Relaxed structures: Ca2Zn4InGa3

In Ca2Zn4InGa3, one In atom in 4 was replaced by Mg or Sn. All runs used one cell of 40 atoms, in which the atoms and the lattice relaxed.

Ca2Zn4InGa3 (P-4m2), relaxed in r2SCAN:
{"group": "P-4m2", "cell": {"a": 4.18, "c": 11.233}, "sites": [["Ca", "2g", 0, 0.5, 0.2377], ["Ga", "1d", 0, 0, 0.5], ["Ga", "2g", 0, 0.5, 0.8681], ["In", "1c", 0.5, 0.5, 0.5], ["Zn", "1a", 0, 0, 0], ["Zn", "1b", 0.5, 0.5, 0], ["Zn", "2g", 0, 0.5, 0.6502]]}

Ca2Zn4InGa3 (P-4m2), relaxed in PBEsol:
{"group": "P-4m2", "cell": {"a": 4.147, "c": 11.187}, "sites": [["Ca", "2g", 0, 0.5, 0.2378], ["Ga", "1d", 0, 0, 0.5], ["Ga", "2g", 0, 0.5, 0.868], ["In", "1c", 0.5, 0.5, 0.5], ["Zn", "1a", 0, 0, 0], ["Zn", "1b", 0.5, 0.5, 0], ["Zn", "2g", 0, 0.5, 0.6507]]}

Ca2Zn4InGa3 (P-4m2), relaxed in r2SCAN+D3(BJ):
{"group": "P-4m2", "cell": {"a": 4.149, "c": 11.16}, "sites": [["Ca", "2g", 0, 0.5, 0.238], ["Ga", "1d", 0, 0, 0.5], ["Ga", "2g", 0, 0.5, 0.8679], ["In", "1c", 0.5, 0.5, 0.5], ["Zn", "1a", 0, 0, 0], ["Zn", "1b", 0.5, 0.5, 0], ["Zn", "2g", 0, 0.5, 0.6503]]}

Ca2Zn4InGa3 (P-4m2), relaxed in HSE06:
{"group": "P-4m2", "cell": {"a": 4.207, "c": 11.455}, "sites": [["Ca", "2g", 0, 0.5, 0.2379], ["Ga", "1d", 0, 0, 0.5], ["Ga", "2g", 0, 0.5, 0.8671], ["In", "1c", 0.5, 0.5, 0.5], ["Zn", "1a", 0, 0, 0], ["Zn", "1b", 0.5, 0.5, 0], ["Zn", "2g", 0, 0.5, 0.6506]]}

Ca2Zn4InGa3 (P-4m2), relaxed in HISS:
{"group": "P-4m2", "cell": {"a": 4.185, "c": 11.428}, "sites": [["Ca", "2g", 0, 0.5, 0.2378], ["Ga", "1d", 0, 0, 0.5], ["Ga", "2g", 0, 0.5, 0.8669], ["In", "1c", 0.5, 0.5, 0.5], ["Zn", "1a", 0, 0, 0], ["Zn", "1b", 0.5, 0.5, 0], ["Zn", "2g", 0, 0.5, 0.6505]]}

Mg substituting for In in Ca2Zn4InGa3 (P-4m2), 1 in 4, relaxed in r2SCAN:
{"group": "I-4m2", "cell": {"a": 8.387, "c": 22.287}, "sites": [["Ca", "8i", 0, 0.2486, 0.3814], ["Ca", "8i", 0, 0.2499, 0.8807], ["Ga", "8h", 0.2447, 0.2553, 0.25], ["Ga", "8i", 0, 0.2502, 0.5661], ["Ga", "8i", 0, 0.2507, 0.0655], ["In", "2d", 0, 0.5, 0.75], ["In", "4e", 0, 0, 0.2493], ["Mg", "2c", 0, 0.5, 0.25], ["Zn", "2a", 0, 0, 0], ["Zn", "2b", 0, 0, 0.5], ["Zn", "4f", 0, 0.5, 0.5004], ["Zn", "8g", 0.2495, 0.2495, 0.5], ["Zn", "8i", 0, 0.2497, 0.6762], ["Zn", "8i", 0, 0.2521, 0.1754]]}

Mg substituting for In in Ca2Zn4InGa3 (P-4m2), 1 in 4, relaxed in PBEsol:
{"group": "I-4m2", "cell": {"a": 8.321, "c": 22.204}, "sites": [["Ca", "8i", 0, 0.2485, 0.3814], ["Ca", "8i", 0, 0.2499, 0.8807], ["Ga", "8h", 0.2452, 0.2548, 0.25], ["Ga", "8i", 0, 0.2503, 0.5661], ["Ga", "8i", 0, 0.2506, 0.0656], ["In", "2d", 0, 0.5, 0.75], ["In", "4e", 0, 0, 0.2494], ["Mg", "2c", 0, 0.5, 0.25], ["Zn", "2a", 0, 0, 0], ["Zn", "2b", 0, 0, 0.5], ["Zn", "4f", 0, 0.5, 0.5003], ["Zn", "8g", 0.2495, 0.2495, 0.5], ["Zn", "8i", 0, 0.2499, 0.6758], ["Zn", "8i", 0, 0.2521, 0.1751]]}

Mg substituting for In in Ca2Zn4InGa3 (P-4m2), 1 in 4, relaxed in HSE06:
{"group": "I-4m2", "cell": {"a": 8.433, "c": 22.797}, "sites": [["Ca", "8i", 0, 0.2482, 0.3812], ["Ca", "8i", 0, 0.25, 0.8807], ["Ga", "8h", 0.2455, 0.2545, 0.25], ["Ga", "8i", 0, 0.2504, 0.5667], ["Ga", "8i", 0, 0.2509, 0.0662], ["In", "2d", 0, 0.5, 0.75], ["In", "4e", 0, 0, 0.2496], ["Mg", "2c", 0, 0.5, 0.25], ["Zn", "2a", 0, 0, 0], ["Zn", "2b", 0, 0, 0.5], ["Zn", "4f", 0, 0.5, 0.5002], ["Zn", "8g", 0.2494, 0.2494, 0.5], ["Zn", "8i", 0, 0.25, 0.6757], ["Zn", "8i", 0, 0.2512, 0.1751]]}

Mg substituting for In in Ca2Zn4InGa3 (P-4m2), 1 in 4, relaxed in HISS:
{"group": "I-4m2", "cell": {"a": 8.386, "c": 22.767}, "sites": [["Ca", "8i", 0, 0.2481, 0.3813], ["Ca", "8i", 0, 0.2502, 0.8809], ["Ga", "8h", 0.2458, 0.2542, 0.25], ["Ga", "8i", 0, 0.2504, 0.5668], ["Ga", "8i", 0, 0.2511, 0.0663], ["In", "2d", 0, 0.5, 0.75], ["In", "4e", 0, 0, 0.2499], ["Mg", "2c", 0, 0.5, 0.25], ["Zn", "2a", 0, 0, 0], ["Zn", "2b", 0, 0, 0.5], ["Zn", "4f", 0, 0.5, 0.5002], ["Zn", "8g", 0.2493, 0.2493, 0.5], ["Zn", "8i", 0, 0.2499, 0.175], ["Zn", "8i", 0, 0.25, 0.6756]]}

Sn substituting for In in Ca2Zn4InGa3 (P-4m2), 1 in 4, relaxed in r2SCAN:
{"group": "I-4m2", "cell": {"a": 8.348, "c": 22.538}, "sites": [["Ca", "8i", 0, 0.2497, 0.3817], ["Ca", "8i", 0, 0.2502, 0.8812], ["Ga", "8h", 0.2473, 0.2527, 0.75], ["Ga", "8i", 0, 0.2501, 0.0664], ["Ga", "8i", 0, 0.2506, 0.5656], ["In", "2d", 0, 0.5, 0.75], ["In", "4e", 0, 0, 0.2512], ["Sn", "2c", 0, 0.5, 0.25], ["Zn", "2a", 0, 0, 0], ["Zn", "2b", 0, 0, 0.5], ["Zn", "4f", 0, 0.5, 0.0003], ["Zn", "8g", 0.2492, 0.2492, 0], ["Zn", "8i", 0, 0.2481, 0.175], ["Zn", "8i", 0, 0.2506, 0.6741]]}

Sn substituting for In in Ca2Zn4InGa3 (P-4m2), 1 in 4, relaxed in PBEsol:
{"group": "I-4m2", "cell": {"a": 8.286, "c": 22.431}, "sites": [["Ca", "8i", 0, 0.2498, 0.3815], ["Ca", "8i", 0, 0.2502, 0.8811], ["Ga", "8h", 0.2473, 0.2527, 0.75], ["Ga", "8i", 0, 0.2501, 0.0664], ["Ga", "8i", 0, 0.2505, 0.5657], ["In", "2d", 0, 0.5, 0.75], ["In", "4e", 0, 0, 0.2512], ["Sn", "2c", 0, 0.5, 0.25], ["Zn", "2a", 0, 0, 0], ["Zn", "2b", 0, 0, 0.5], ["Zn", "4f", 0, 0.5, 0.0003], ["Zn", "8g", 0.2493, 0.2493, 0], ["Zn", "8i", 0, 0.2477, 0.1747], ["Zn", "8i", 0, 0.2508, 0.6739]]}

Sn substituting for In in Ca2Zn4InGa3 (P-4m2), 1 in 4, relaxed in r2SCAN+D3(BJ):
{"group": "I-4m2", "cell": {"a": 8.281, "c": 22.412}, "sites": [["Ca", "8i", 0, 0.25, 0.3815], ["Ca", "8i", 0, 0.2501, 0.881], ["Ga", "8h", 0.2476, 0.2524, 0.75], ["Ga", "8i", 0, 0.2503, 0.5658], ["Ga", "8i", 0, 0.2503, 0.0665], ["In", "2d", 0, 0.5, 0.75], ["In", "4e", 0, 0, 0.2512], ["Sn", "2c", 0, 0.5, 0.25], ["Zn", "2a", 0, 0, 0], ["Zn", "2b", 0, 0, 0.5], ["Zn", "4f", 0, 0.5, 0.0001], ["Zn", "8g", 0.2493, 0.2493, 0], ["Zn", "8i", 0, 0.2479, 0.1748], ["Zn", "8i", 0, 0.2507, 0.674]]}

Sn substituting for In in Ca2Zn4InGa3 (P-4m2), 1 in 4, relaxed in HSE06:
{"group": "I-4m2", "cell": {"a": 8.384, "c": 23.036}, "sites": [["Ca", "8i", 0, 0.2495, 0.3813], ["Ca", "8i", 0, 0.2505, 0.881], ["Ga", "8h", 0.2471, 0.2529, 0.75], ["Ga", "8i", 0, 0.2503, 0.0671], ["Ga", "8i", 0, 0.2503, 0.5664], ["In", "2d", 0, 0.5, 0.75], ["In", "4e", 0, 0, 0.2509], ["Sn", "2c", 0, 0.5, 0.25], ["Zn", "2a", 0, 0, 0], ["Zn", "2b", 0, 0, 0.5], ["Zn", "4f", 0, 0.5, 0.0003], ["Zn", "8g", 0.2495, 0.2495, 0], ["Zn", "8i", 0, 0.2483, 0.1748], ["Zn", "8i", 0, 0.2505, 0.6739]]}

Sn substituting for In in Ca2Zn4InGa3 (P-4m2), 1 in 4, relaxed in HISS:
{"group": "I-4m2", "cell": {"a": 8.344, "c": 22.955}, "sites": [["Ca", "8i", 0, 0.2493, 0.3814], ["Ca", "8i", 0, 0.2505, 0.881], ["Ga", "8h", 0.247, 0.253, 0.75], ["Ga", "8i", 0, 0.2503, 0.0671], ["Ga", "8i", 0, 0.2503, 0.5665], ["In", "2d", 0, 0.5, 0.75], ["In", "4e", 0, 0, 0.2508], ["Sn", "2c", 0, 0.5, 0.25], ["Zn", "2a", 0, 0, 0], ["Zn", "2b", 0, 0, 0.5], ["Zn", "4f", 0, 0.5, 0.0003], ["Zn", "8g", 0.2495, 0.2495, 0], ["Zn", "8i", 0, 0.2486, 0.1749], ["Zn", "8i", 0, 0.2504, 0.674]]}
